Relaxed structures: In

Films of In with (110) faces were cut to different thicknesses. Each has the bulk's composition, and bare surfaces. The in-plane lattice was held at the bulk's, and all atoms relaxed.

The (110) surface of In (Im-3m), 7.9 Å film, relaxed in PBEsol:
3
Lattice="3.2225 0 0 -1.0742 3.0382 0 0 0 18.262" pbc="T T F"
In 1.074 1.519 6.513
In 0 0 9.131
In 1.074 1.519 11.749

The (110) surface of In (Im-3m), 7.9 Å film, relaxed in r2SCAN:
3
Lattice="3.2557 0 0 -1.0852 3.0695 0 0 0 18.262" pbc="T T F"
In 1.085 1.535 6.495
In 0 0 9.131
In 1.085 1.535 11.767

The (110) surface of In (Im-3m), 10.5 Å film, relaxed in PBEsol:
4
Lattice="3.2225 0 0 -1.0742 3.0382 0 0 0 20.8931" pbc="T T F"
In 1.074 1.519 6.609
In 0 0 9.189
In 1.074 1.519 11.704
In 0 0 14.284

The (110) surface of In (Im-3m), 10.5 Å film, relaxed in r2SCAN:
4
Lattice="3.2557 0 0 -1.0852 3.0695 0 0 0 20.8931" pbc="T T F"
In 1.085 1.535 6.581
In 0 0 9.186
In 1.085 1.535 11.707
In 0 0 14.312

The (110) surface of In (Im-3m), 13.2 Å film, relaxed in PBEsol:
5
Lattice="3.2225 0 0 -1.0742 3.0382 0 0 0 23.5241" pbc="T T F"
In 1.074 1.519 6.592
In 0 0 9.204
In 1.074 1.519 11.762
In 0 0 14.32
In 1.074 1.519 16.932

The (110) surface of In (Im-3m), 13.2 Å film, relaxed in r2SCAN:
5
Lattice="3.2557 0 0 -1.0852 3.0695 0 0 0 23.5241" pbc="T T F"
In 1.085 1.535 6.577
In 0 0 9.205
In 1.085 1.535 11.762
In 0 0 14.319
In 1.085 1.535 16.947

The (110) surface of In (Im-3m), 15.8 Å film, relaxed in PBEsol:
6
Lattice="3.2225 0 0 -1.0742 3.0382 0 0 0 26.1551" pbc="T T F"
In 1.074 1.519 6.536
In 0 0 9.17
In 1.074 1.519 11.747
In 0 0 14.408
In 1.074 1.519 16.985
In 0 0 19.619

The (110) surface of In (Im-3m), 15.8 Å film, relaxed in r2SCAN:
6
Lattice="3.2557 0 0 -1.0852 3.0695 0 0 0 26.1551" pbc="T T F"
In 1.085 1.535 6.484
In 0 0 9.138
In 1.085 1.535 11.728
In 0 0 14.427
In 1.085 1.535 17.017
In 0 0 19.671
